Relaxed structures: GaAlN2

A uniaxial stress strained GaAlN2 along [0001]. Positive strain is tensile. Indices refer to the conventional cell of the ordered crystal (R-3m). On the cubic axes of the simpler crystal in which Al and Ga aren't told apart, [0001] is of the type <111>. The atoms and the rest of the lattice relaxed, so that the only stress is the imposed one.

GaAlN2 (R-3m), relaxed in SCAN+rVV10 (VASP):
{"group": "R-3m", "cell": {"a": 2.914, "c": 28.596}, "sites": [["Al", "6c", 0, 0, 0.1262], ["Ga", "6c", 0, 0, 0.3762], ["N", "3a", 0, 0, 0], ["N", "3b", 0, 0, 0.5], ["N", "6c", 0, 0, 0.247]]}

GaAlN2 (R-3m), relaxed in LDA (SIESTA):
{"group": "R-3m", "cell": {"a": 2.91, "c": 28.544}, "sites": [["Al", "6c", 0, 0, 0.1262], ["Ga", "6c", 0, 0, 0.3762], ["N", "3a", 0, 0, 0], ["N", "3b", 0, 0, 0.5], ["N", "6c", 0, 0, 0.247]]}

GaAlN2 (R-3m), +0.75% uniaxial strain along [0001], relaxed in r2SCAN (VASP):
{"group": "R-3m", "cell": {"a": 2.918, "c": 28.87}, "sites": [["Al", "6c", 0, 0, 0.1262], ["Ga", "6c", 0, 0, 0.3762], ["N", "3a", 0, 0, 0], ["N", "3b", 0, 0, 0.5], ["N", "6c", 0, 0, 0.2469]]}

GaAlN2 (R-3m), +0.75% uniaxial strain along [0001], relaxed in PBEsol (Quantum ESPRESSO):
{"group": "R-3m", "cell": {"a": 2.922, "c": 28.909}, "sites": [["Al", "6c", 0, 0, 0.1261], ["Ga", "6c", 0, 0, 0.3762], ["N", "3a", 0, 0, 0], ["N", "3b", 0, 0, 0.5], ["N", "6c", 0, 0, 0.2471]]}

GaAlN2 (R-3m), +0.75% uniaxial strain along [0001], relaxed in SCAN+rVV10 (VASP):
{"group": "R-3m", "cell": {"a": 2.912, "c": 28.81}, "sites": [["Al", "6c", 0, 0, 0.1262], ["Ga", "6c", 0, 0, 0.3762], ["N", "3a", 0, 0, 0], ["N", "3b", 0, 0, 0.5], ["N", "6c", 0, 0, 0.2469]]}

GaAlN2 (R-3m), +0.75% uniaxial strain along [0001], relaxed in LDA (SIESTA):
{"group": "R-3m", "cell": {"a": 2.907, "c": 28.758}, "sites": [["Al", "6c", 0, 0, 0.1262], ["Ga", "6c", 0, 0, 0.3762], ["N", "3a", 0, 0, 0], ["N", "3b", 0, 0, 0.5], ["N", "6c", 0, 0, 0.2469]]}

GaAlN2 (R-3m), +1.5% uniaxial strain along [0001], relaxed in r2SCAN (VASP):
{"group": "R-3m", "cell": {"a": 2.916, "c": 29.085}, "sites": [["Al", "6c", 0, 0, 0.1262], ["Ga", "6c", 0, 0, 0.3762], ["N", "3a", 0, 0, 0], ["N", "3b", 0, 0, 0.5], ["N", "6c", 0, 0, 0.2469]]}

GaAlN2 (R-3m), +1.5% uniaxial strain along [0001], relaxed in PBEsol (Quantum ESPRESSO):
{"group": "R-3m", "cell": {"a": 2.92, "c": 29.124}, "sites": [["Al", "6c", 0, 0, 0.1261], ["Ga", "6c", 0, 0, 0.3762], ["N", "3a", 0, 0, 0], ["N", "3b", 0, 0, 0.5], ["N", "6c", 0, 0, 0.2471]]}

GaAlN2 (R-3m), +1.5% uniaxial strain along [0001], relaxed in SCAN+rVV10 (VASP):
{"group": "R-3m", "cell": {"a": 2.907, "c": 29.025}, "sites": [["Al", "6c", 0, 0, 0.1262], ["Ga", "6c", 0, 0, 0.3764], ["N", "3a", 0, 0, 0], ["N", "3b", 0, 0, 0.5], ["N", "6c", 0, 0, 0.2468]]}

GaAlN2 (R-3m), +1.5% uniaxial strain along [0001], relaxed in LDA (SIESTA):
{"group": "R-3m", "cell": {"a": 2.905, "c": 28.972}, "sites": [["Al", "6c", 0, 0, 0.1262], ["Ga", "6c", 0, 0, 0.3762], ["N", "3a", 0, 0, 0], ["N", "3b", 0, 0, 0.5], ["N", "6c", 0, 0, 0.2469]]}

GaAlN2 (R-3m), +2.25% uniaxial strain along [0001], relaxed in r2SCAN (VASP):
{"group": "R-3m", "cell": {"a": 2.914, "c": 29.3}, "sites": [["Al", "6c", 0, 0, 0.1262], ["Ga", "6c", 0, 0, 0.3763], ["N", "3a", 0, 0, 0], ["N", "3b", 0, 0, 0.5], ["N", "6c", 0, 0, 0.2469]]}

GaAlN2 (R-3m), +2.25% uniaxial strain along [0001], relaxed in PBEsol (Quantum ESPRESSO):
{"group": "R-3m", "cell": {"a": 2.918, "c": 29.339}, "sites": [["Al", "6c", 0, 0, 0.1261], ["Ga", "6c", 0, 0, 0.3762], ["N", "3a", 0, 0, 0], ["N", "3b", 0, 0, 0.5], ["N", "6c", 0, 0, 0.2471]]}

GaAlN2 (R-3m), +2.25% uniaxial strain along [0001], relaxed in SCAN+rVV10 (VASP):
{"group": "R-3m", "cell": {"a": 2.906, "c": 29.239}, "sites": [["Al", "6c", 0, 0, 0.1262], ["Ga", "6c", 0, 0, 0.3763], ["N", "3a", 0, 0, 0], ["N", "3b", 0, 0, 0.5], ["N", "6c", 0, 0, 0.2469]]}

GaAlN2 (R-3m), +2.25% uniaxial strain along [0001], relaxed in LDA (SIESTA):
{"group": "R-3m", "cell": {"a": 2.903, "c": 29.186}, "sites": [["Al", "6c", 0, 0, 0.1262], ["Ga", "6c", 0, 0, 0.3762], ["N", "3a", 0, 0, 0], ["N", "3b", 0, 0, 0.5], ["N", "6c", 0, 0, 0.2469]]}

GaAlN2 (R-3m), +2.25% uniaxial strain along [0001], other dimensions held, relaxed in r2SCAN (VASP):
{"group": "R-3m", "cell": {"a": 2.92, "c": 29.3}, "sites": [["Al", "6c", 0, 0, 0.1262], ["Ga", "6c", 0, 0, 0.3763], ["N", "3a", 0, 0, 0], ["N", "3b", 0, 0, 0.5], ["N", "6c", 0, 0, 0.2469]]}

GaAlN2 (R-3m), +2.25% uniaxial strain along [0001], other dimensions held, relaxed in PBEsol (Quantum ESPRESSO):
{"group": "R-3m", "cell": {"a": 2.925, "c": 29.339}, "sites": [["Al", "6c", 0, 0, 0.1261], ["Ga", "6c", 0, 0, 0.3761], ["N", "3a", 0, 0, 0], ["N", "3b", 0, 0, 0.5], ["N", "6c", 0, 0, 0.2471]]}

GaAlN2 (R-3m), +2.25% uniaxial strain along [0001], other dimensions held, relaxed in SCAN+rVV10 (VASP):
{"group": "R-3m", "cell": {"a": 2.914, "c": 29.239}, "sites": [["Al", "6c", 0, 0, 0.1262], ["Ga", "6c", 0, 0, 0.3763], ["N", "3a", 0, 0, 0], ["N", "3b", 0, 0, 0.5], ["N", "6c", 0, 0, 0.2469]]}

GaAlN2 (R-3m), +2.25% uniaxial strain along [0001], other dimensions held, relaxed in LDA (SIESTA):
{"group": "R-3m", "cell": {"a": 2.91, "c": 29.186}, "sites": [["Al", "6c", 0, 0, 0.1262], ["Ga", "6c", 0, 0, 0.3762], ["N", "3a", 0, 0, 0], ["N", "3b", 0, 0, 0.5], ["N", "6c", 0, 0, 0.2469]]}
